Relaxed structures: Ta4Pd5Pt

In Ta4Pd5Pt, every Pt atom was replaced by Ni, Zn, Ag or Au. Each began in the structure of Ta4Pd5Pt, and the atoms and the lattice relaxed within its symmetry.

Ta4Pd5Pt (Cmmm), relaxed in MS0 (VASP):
{"group": "Cmmm", "cell": {"a": 3.959, "b": 19.807, "c": 3.956}, "sites": [["Pd", "2c", 0, 0.5, 0.5], ["Pd", "4i", 0, 0.1985, 0], ["Pd", "4j", 0, 0.3012, 0.5], ["Pt", "2a", 0, 0, 0], ["Ta", "4i", 0, 0.3981, 0], ["Ta", "4j", 0, 0.102, 0.5]]}

Ta4Pd5Pt (Cmmm), relaxed in r2SCAN+rVV10 (our DFT code):
{"group": "Cmmm", "cell": {"a": 3.986, "b": 19.824, "c": 3.973}, "sites": [["Pd", "2c", 0, 0.5, 0.5], ["Pd", "4i", 0, 0.1989, 0], ["Pd", "4j", 0, 0.3009, 0.5], ["Pt", "2a", 0, 0, 0], ["Ta", "4i", 0, 0.3982, 0], ["Ta", "4j", 0, 0.1019, 0.5]]}

Ta4Pd5Pt (Cmmm), relaxed in HSE12 (our DFT code):
{"group": "Cmmm", "cell": {"a": 3.988, "b": 19.906, "c": 3.98}, "sites": [["Pd", "2c", 0, 0.5, 0.5], ["Pd", "4i", 0, 0.1982, 0], ["Pd", "4j", 0, 0.3015, 0.5], ["Pt", "2a", 0, 0, 0], ["Ta", "4i", 0, 0.3985, 0], ["Ta", "4j", 0, 0.1016, 0.5]]}

Ta4Pd5Pt (Cmmm), relaxed in HSE06 (our DFT code):
{"group": "Cmmm", "cell": {"a": 3.994, "b": 19.901, "c": 3.985}, "sites": [["Pd", "2c", 0, 0.5, 0.5], ["Pd", "4i", 0, 0.1982, 0], ["Pd", "4j", 0, 0.3016, 0.5], ["Pt", "2a", 0, 0, 0], ["Ta", "4i", 0, 0.3984, 0], ["Ta", "4j", 0, 0.1017, 0.5]]}

Ta4Pd5Pt (Cmmm), relaxed in rev-vdW-DF2 (CP2K):
{"group": "Cmmm", "cell": {"a": 4.01, "b": 19.913, "c": 4.007}, "sites": [["Pd", "2c", 0, 0.5, 0.5], ["Pd", "4i", 0, 0.1985, 0], ["Pd", "4j", 0, 0.3014, 0.5], ["Pt", "2a", 0, 0, 0], ["Ta", "4i", 0, 0.3983, 0], ["Ta", "4j", 0, 0.1017, 0.5]]}

Ta4NiPd5 (Cmmm), relaxed in PBEsol (our DFT code):
{"group": "Cmmm", "cell": {"a": 3.949, "b": 19.486, "c": 3.95}, "sites": [["Ni", "2a", 0, 0, 0], ["Pd", "2c", 0, 0.5, 0.5], ["Pd", "4i", 0, 0.1983, 0], ["Pd", "4j", 0, 0.302, 0.5], ["Ta", "4i", 0, 0.4012, 0], ["Ta", "4j", 0, 0.0988, 0.5]]}

Ta4NiPd5 (Cmmm), relaxed in r2SCAN+rVV10 (our DFT code):
{"group": "Cmmm", "cell": {"a": 3.955, "b": 19.575, "c": 3.955}, "sites": [["Ni", "2a", 0, 0, 0], ["Pd", "2c", 0, 0.5, 0.5], ["Pd", "4i", 0, 0.1983, 0], ["Pd", "4j", 0, 0.3022, 0.5], ["Ta", "4i", 0, 0.4015, 0], ["Ta", "4j", 0, 0.0985, 0.5]]}

Ta4NiPd5 (Cmmm), relaxed in HSE12 (our DFT code):
{"group": "Cmmm", "cell": {"a": 3.964, "b": 19.631, "c": 3.966}, "sites": [["Ni", "2a", 0, 0, 0], ["Pd", "2c", 0, 0.5, 0.5], ["Pd", "4i", 0, 0.1975, 0], ["Pd", "4j", 0, 0.3028, 0.5], ["Ta", "4i", 0, 0.4016, 0], ["Ta", "4j", 0, 0.0984, 0.5]]}

Ta4ZnPd5 (Cmmm), relaxed in PBEsol (our DFT code):
{"group": "Cmmm", "cell": {"a": 3.962, "b": 19.718, "c": 3.973}, "sites": [["Pd", "2c", 0, 0.5, 0.5], ["Pd", "4i", 0, 0.1995, 0], ["Pd", "4j", 0, 0.3014, 0.5], ["Ta", "4i", 0, 0.3982, 0], ["Ta", "4j", 0, 0.1013, 0.5], ["Zn", "2a", 0, 0, 0]]}

Ta4ZnPd5 (Cmmm), relaxed in r2SCAN+rVV10 (our DFT code):
{"group": "Cmmm", "cell": {"a": 3.973, "b": 19.799, "c": 3.977}, "sites": [["Pd", "2c", 0, 0.5, 0.5], ["Pd", "4i", 0, 0.1995, 0], ["Pd", "4j", 0, 0.3015, 0.5], ["Ta", "4i", 0, 0.3986, 0], ["Ta", "4j", 0, 0.1011, 0.5], ["Zn", "2a", 0, 0, 0]]}

Ta4ZnPd5 (Cmmm), relaxed in HSE12 (our DFT code):
{"group": "Cmmm", "cell": {"a": 4.003, "b": 19.816, "c": 3.992}, "sites": [["Pd", "2c", 0, 0.5, 0.5], ["Pd", "4i", 0, 0.1989, 0], ["Pd", "4j", 0, 0.3021, 0.5], ["Ta", "4i", 0, 0.3986, 0], ["Ta", "4j", 0, 0.1014, 0.5], ["Zn", "2a", 0, 0, 0]]}

Ta4AgPd5 (Cmmm), relaxed in PBEsol (our DFT code):
{"group": "Cmmm", "cell": {"a": 3.981, "b": 19.938, "c": 3.974}, "sites": [["Ag", "2a", 0, 0, 0], ["Pd", "2c", 0, 0.5, 0.5], ["Pd", "4i", 0, 0.1999, 0], ["Pd", "4j", 0, 0.3005, 0.5], ["Ta", "4i", 0, 0.3958, 0], ["Ta", "4j", 0, 0.1042, 0.5]]}

Ta4AgPd5 (Cmmm), relaxed in r2SCAN+rVV10 (our DFT code):
{"group": "Cmmm", "cell": {"a": 3.989, "b": 20.058, "c": 3.976}, "sites": [["Ag", "2a", 0, 0, 0], ["Pd", "2c", 0, 0.5, 0.5], ["Pd", "4i", 0, 0.1999, 0], ["Pd", "4j", 0, 0.3006, 0.5], ["Ta", "4i", 0, 0.3959, 0], ["Ta", "4j", 0, 0.104, 0.5]]}

Ta4AgPd5 (Cmmm), relaxed in HSE12 (our DFT code):
{"group": "Cmmm", "cell": {"a": 4.016, "b": 20.114, "c": 3.978}, "sites": [["Ag", "2a", 0, 0, 0], ["Pd", "2c", 0, 0.5, 0.5], ["Pd", "4i", 0, 0.1993, 0], ["Pd", "4j", 0, 0.3012, 0.5], ["Ta", "4i", 0, 0.3959, 0], ["Ta", "4j", 0, 0.1042, 0.5]]}

Ta4Pd5Au (Cmmm), relaxed in PBEsol (our DFT code):
{"group": "Cmmm", "cell": {"a": 3.988, "b": 19.871, "c": 3.983}, "sites": [["Au", "2a", 0, 0, 0], ["Pd", "2c", 0, 0.5, 0.5], ["Pd", "4i", 0, 0.1997, 0], ["Pd", "4j", 0, 0.3005, 0.5], ["Ta", "4i", 0, 0.396, 0], ["Ta", "4j", 0, 0.104, 0.5]]}

Ta4Pd5Au (Cmmm), relaxed in MS0 (VASP):
{"group": "Cmmm", "cell": {"a": 3.974, "b": 19.926, "c": 3.971}, "sites": [["Au", "2a", 0, 0, 0], ["Pd", "2c", 0, 0.5, 0.5], ["Pd", "4i", 0, 0.1993, 0], ["Pd", "4j", 0, 0.3009, 0.5], ["Ta", "4i", 0, 0.3962, 0], ["Ta", "4j", 0, 0.1038, 0.5]]}

Ta4Pd5Au (Cmmm), relaxed in r2SCAN+rVV10 (our DFT code):
{"group": "Cmmm", "cell": {"a": 3.996, "b": 19.973, "c": 3.985}, "sites": [["Au", "2a", 0, 0, 0], ["Pd", "2c", 0, 0.5, 0.5], ["Pd", "4i", 0, 0.1996, 0], ["Pd", "4j", 0, 0.3006, 0.5], ["Ta", "4i", 0, 0.3962, 0], ["Ta", "4j", 0, 0.1038, 0.5]]}

Ta4Pd5Au (Cmmm), relaxed in HSE12 (our DFT code):
{"group": "Cmmm", "cell": {"a": 4.017, "b": 20.022, "c": 3.988}, "sites": [["Au", "2a", 0, 0, 0], ["Pd", "2c", 0, 0.5, 0.5], ["Pd", "4i", 0, 0.199, 0], ["Pd", "4j", 0, 0.3013, 0.5], ["Ta", "4i", 0, 0.3964, 0], ["Ta", "4j", 0, 0.1037, 0.5]]}

Ta4Pd5Au (Cmmm), relaxed in HSE06 (our DFT code):
{"group": "Cmmm", "cell": {"a": 4.017, "b": 20.027, "c": 3.996}, "sites": [["Au", "2a", 0, 0, 0], ["Pd", "2c", 0, 0.5, 0.5], ["Pd", "4i", 0, 0.199, 0], ["Pd", "4j", 0, 0.3013, 0.5], ["Ta", "4i", 0, 0.3963, 0], ["Ta", "4j", 0, 0.1038, 0.5]]}

Ta4Pd5Au (Cmmm), relaxed in rev-vdW-DF2 (CP2K):
{"group": "Cmmm", "cell": {"a": 4.022, "b": 20.034, "c": 4.02}, "sites": [["Au", "2a", 0, 0, 0], ["Pd", "2c", 0, 0.5, 0.5], ["Pd", "4i", 0, 0.1991, 0], ["Pd", "4j", 0, 0.3011, 0.5], ["Ta", "4i", 0, 0.3965, 0], ["Ta", "4j", 0, 0.1036, 0.5]]}
